Relaxed structures: Ca2Pd2Ga

Films of Ca2Pd2Ga with (100) faces were cut to different thicknesses. Each has the bulk's composition, and bare surfaces. The in-plane lattice was held at the bulk's, and all atoms relaxed.

The (100) surface of Ca2Pd2Ga (C2/c), 4.8 Å film, relaxed in r2SCAN:
10
Lattice="5.69 0 0 0 7.7805 0 0 0 15.8556" pbc="T T F"
Ca 1.998 1.988 6.438
Ca 3.692 5.879 6.438
Pd 4.789 3.091 6.871
Pd 0.901 6.981 6.871
Ga 4.909 0.834 7.928
Ga 0.781 4.724 7.928
Pd 0.901 2.468 8.985
Pd 4.789 6.358 8.985
Ca 3.692 3.57 9.418
Ca 1.998 7.461 9.418

The (100) surface of Ca2Pd2Ga (C2/c), 4.8 Å film, relaxed in PBEsol:
10
Lattice="5.6483 0 0 0 7.7306 0 0 0 15.8556" pbc="T T F"
Ca 1.983 1.975 6.443
Ca 3.665 5.841 6.443
Pd 4.739 3.08 6.889
Pd 0.909 6.946 6.889
Ga 4.866 0.829 7.928
Ga 0.782 4.694 7.928
Pd 0.909 2.443 8.966
Pd 4.739 6.308 8.966
Ca 3.665 3.548 9.413
Ca 1.983 7.413 9.413

The (100) surface of Ca2Pd2Ga (C2/c), 9.5 Å film, relaxed in r2SCAN:
20
Lattice="5.69 0 0 0 7.7805 0 0 0 20.6244" pbc="T T F"
Ca 1.947 2.056 6.351
Ca 3.743 5.946 6.351
Pd 4.846 3.108 6.802
Pd 0.844 6.999 6.802
Ga 4.933 0.869 7.882
Ga 0.757 4.759 7.882
Pd 0.777 2.541 9.148
Pd 4.913 6.432 9.148
Ca 3.592 3.636 9.311
Ca 2.098 7.526 9.311
Ca 4.943 0.812 11.314
Ca 0.747 4.702 11.314
Pd 2.068 1.906 11.476
Pd 3.622 5.796 11.476
Ga 3.602 3.579 12.742
Ga 2.088 7.469 12.742
Pd 3.689 1.339 13.822
Pd 2.001 5.23 13.822
Ca 0.898 2.392 14.274
Ca 4.792 6.282 14.274

The (100) surface of Ca2Pd2Ga (C2/c), 9.5 Å film, relaxed in PBEsol:
20
Lattice="5.6483 0 0 0 7.7306 0 0 0 20.6244" pbc="T T F"
Ca 1.938 2.031 6.401
Ca 3.711 5.896 6.401
Pd 4.808 3.092 6.834
Pd 0.84 6.957 6.834
Ga 4.883 0.86 7.903
Ga 0.765 4.725 7.903
Pd 0.773 2.518 9.158
Pd 4.875 6.383 9.158
Ca 3.567 3.608 9.329
Ca 2.082 7.474 9.329
Ca 4.906 0.811 11.295
Ca 0.742 4.676 11.295
Pd 2.051 1.901 11.467
Pd 3.597 5.766 11.467
Ga 3.59 3.559 12.721
Ga 2.059 7.424 12.721
Pd 3.664 1.327 13.791
Pd 1.984 5.193 13.791
Ca 0.886 2.388 14.224
Ca 4.762 6.253 14.224

The (100) surface of Ca2Pd2Ga (C2/c), 14.3 Å film, relaxed in r2SCAN:
30
Lattice="5.69 0 0 0 7.7805 0 0 0 25.3932" pbc="T T F"
Ca 1.948 2.072 6.324
Ca 3.742 5.962 6.324
Pd 4.856 3.125 6.781
Pd 0.834 7.015 6.781
Ga 4.921 0.887 7.855
Ga 0.769 4.777 7.855
Pd 0.782 2.559 9.133
Pd 4.908 6.449 9.133
Ca 3.599 3.656 9.281
Ca 2.092 7.547 9.281
Ca 4.923 0.849 11.246
Ca 0.767 4.739 11.246
Pd 2.098 1.937 11.471
Pd 3.592 5.827 11.471
Ga 3.608 3.613 12.697
Ga 2.082 7.504 12.697
Pd 3.592 1.4 13.923
Pd 2.098 5.29 13.923
Ca 0.767 2.488 14.147
Ca 4.923 6.378 14.147
Ca 3.599 3.571 16.112
Ca 2.092 7.461 16.112
Pd 4.908 0.778 16.26
Pd 0.782 4.668 16.26
Ga 0.769 2.45 17.538
Ga 4.921 6.34 17.538
Pd 0.834 0.212 18.612
Pd 4.856 4.102 18.612
Ca 3.742 1.265 19.069
Ca 1.948 5.155 19.069

The (100) surface of Ca2Pd2Ga (C2/c), 14.3 Å film, relaxed in PBEsol:
30
Lattice="5.6483 0 0 0 7.7306 0 0 0 25.3932" pbc="T T F"
Ca 1.937 2.044 6.404
Ca 3.711 5.91 6.404
Pd 4.815 3.103 6.839
Pd 0.833 6.969 6.839
Ga 4.875 0.874 7.905
Ga 0.774 4.739 7.905
Pd 0.778 2.533 9.167
Pd 4.871 6.398 9.167
Ca 3.573 3.626 9.326
Ca 2.076 7.491 9.326
Ca 4.888 0.842 11.262
Ca 0.76 4.707 11.262
Pd 2.083 1.926 11.479
Pd 3.565 5.791 11.479
Ga 3.589 3.59 12.697
Ga 2.059 7.456 12.697
Pd 3.565 1.389 13.914
Pd 2.083 5.255 13.914
Ca 0.76 2.473 14.131
Ca 4.888 6.339 14.131
Ca 3.573 3.555 16.067
Ca 2.076 7.42 16.067
Pd 4.871 0.782 16.226
Pd 0.778 4.648 16.226
Ga 0.774 2.441 17.488
Ga 4.875 6.306 17.488
Pd 0.833 0.212 18.554
Pd 4.815 4.077 18.554
Ca 3.711 1.271 18.989
Ca 1.937 5.136 18.989

The (100) surface of Ca2Pd2Ga (C2/c), 19.1 Å film, relaxed in r2SCAN:
40
Lattice="5.69 0 0 0 7.7805 0 0 0 30.162" pbc="T T F"
Ca 1.951 2.096 6.313
Ca 3.739 5.986 6.313
Pd 4.862 3.15 6.76
Pd 0.828 7.041 6.76
Ga 4.917 0.91 7.836
Ga 0.773 4.801 7.836
Pd 0.782 2.577 9.114
Pd 4.908 6.467 9.114
Ca 3.601 3.675 9.264
Ca 2.089 7.566 9.264
Ca 4.922 0.869 11.223
Ca 0.768 4.76 11.223
Pd 2.099 1.95 11.449
Pd 3.591 5.841 11.449
Ga 3.606 3.629 12.669
Ga 2.084 7.519 12.669
Pd 3.602 1.415 13.908
Pd 2.088 5.305 13.908
Ca 0.774 2.507 14.113
Ca 4.916 6.398 14.113
Ca 3.619 3.608 16.049
Ca 2.071 7.499 16.049
Pd 4.933 0.811 16.254
Pd 0.757 4.701 16.254
Ga 0.761 2.487 17.493
Ga 4.929 6.377 17.493
Pd 0.746 0.275 18.712
Pd 4.944 4.166 18.712
Ca 3.613 1.356 18.939
Ca 2.077 5.246 18.939
Ca 0.756 2.44 20.898
Ca 4.934 6.331 20.898
Pd 3.627 3.539 21.048
Pd 2.063 7.429 21.048
Ga 3.618 1.315 22.326
Ga 2.072 5.205 22.326
Pd 2.017 2.965 23.402
Pd 3.673 6.856 23.402
Ca 0.894 0.13 23.849
Ca 4.796 4.02 23.849

The (100) surface of Ca2Pd2Ga (C2/c), 19.1 Å film, relaxed in PBEsol:
40
Lattice="5.6483 0 0 0 7.7306 0 0 0 30.162" pbc="T T F"
Ca 1.942 2.048 6.411
Ca 3.706 5.914 6.411
Pd 4.821 3.11 6.838
Pd 0.827 6.975 6.838
Ga 4.869 0.879 7.905
Ga 0.779 4.744 7.905
Pd 0.777 2.534 9.168
Pd 4.871 6.399 9.168
Ca 3.574 3.627 9.329
Ca 2.074 7.493 9.329
Ca 4.888 0.849 11.262
Ca 0.76 4.714 11.262
Pd 2.084 1.928 11.479
Pd 3.564 5.794 11.479
Ga 3.586 3.596 12.693
Ga 2.062 7.461 12.693
Pd 3.574 1.397 13.923
Pd 2.075 5.262 13.923
Ca 0.766 2.487 14.122
Ca 4.882 6.352 14.122
Ca 3.59 3.59 16.04
Ca 2.058 7.455 16.04
Pd 4.899 0.815 16.239
Pd 0.75 4.68 16.239
Ga 0.762 2.481 17.469
Ga 4.886 6.346 17.469
Pd 0.74 0.283 18.683
Pd 4.908 4.148 18.683
Ca 3.584 1.363 18.9
Ca 2.064 5.228 18.9
Ca 0.75 2.449 20.833
Ca 4.898 6.314 20.833
Pd 3.601 3.543 20.994
Pd 2.047 7.408 20.994
Ga 3.603 1.333 22.257
Ga 2.045 5.198 22.257
Pd 1.997 2.967 23.324
Pd 3.651 6.832 23.324
Ca 0.882 0.163 23.751
Ca 4.766 4.028 23.751
